Ga3V3As8 (P-6)

This crystal was modelled from Ga3V3N8 (P-6; itself made from Si3N4 by substitution) by replacing N by As.

Method
We optimised the atoms and lattice with plane-wave PBEsol, keeping the symmetry. For comparison we relaxed it with the machine-learned potential SevenNet-0 and r2SCAN+rVV10.

Computing times, on virtual CPUs of a shared Intel Xeon (Granite Rapids) server
Method | k-points | One run
PBEsol | 4×4×9 | 2.6 min on 6 CPUs
r2SCAN+rVV10 | 4×4×9 | 2 min on 12 CPUs
SevenNet-0 | n/a | under 1 s on 1 CPU
One run is the wall time to compute the 14-atom cell from scratch, at fixed geometry with those k-points, plus any analysis of its bands, orbitals and charges, which differs between methods.

An atom moved by 0.9 Å as the cell relaxed, so its bonds may not be those that it was built with. A machine-learned potential finds that this structure, once disturbed, distorts and gains at least 200 meV per atom. The density of states is a broadened average over interpolated bands, and can be 20% or more from the value at the Fermi level itself. The spins were started parallel, and another order may lie lower.

Structure
Hexagonal, P-6 (No. 174), with a = 9.986 Å, c = 3.758 Å
As 1d (1/3, 2/3, 1/2), 1e (2/3, 1/3, 0), 3k (0.0573, 0.6442, 1/2), 3j (0.0022, 0.2530, 0)
V 3k (0.1022, 0.4137, 1/2)
Ga 3j (0.4052, 0.2850, 0)

Properties
Formation energy (eV/atom): PBEsol gives 0.127, SevenNet-0 gives 0.010, r2SCAN+rVV10 gives 0.025
Spin moment per atom (μB): PBEsol gives 0.06, r2SCAN+rVV10 gives 0.08
Volume per atom (Å³): PBEsol gives 23.18, SevenNet-0 gives 25.13, r2SCAN+rVV10 gives 23.24
Bulk modulus (GPa): SevenNet-0 gives 19
Density of states within 0.4 eV of E_F (states/eV per atom): PBEsol gives 0.49, r2SCAN+rVV10 gives 0.43

It has no band gap in PBEsol, and the states at the Fermi level are mainly V d.

Stability
At 0 K, SevenNet-0 finds it unstable, with imaginary vibration at the zone centre (down to 77i cm⁻¹). In PBEsol it is unstable against its elements.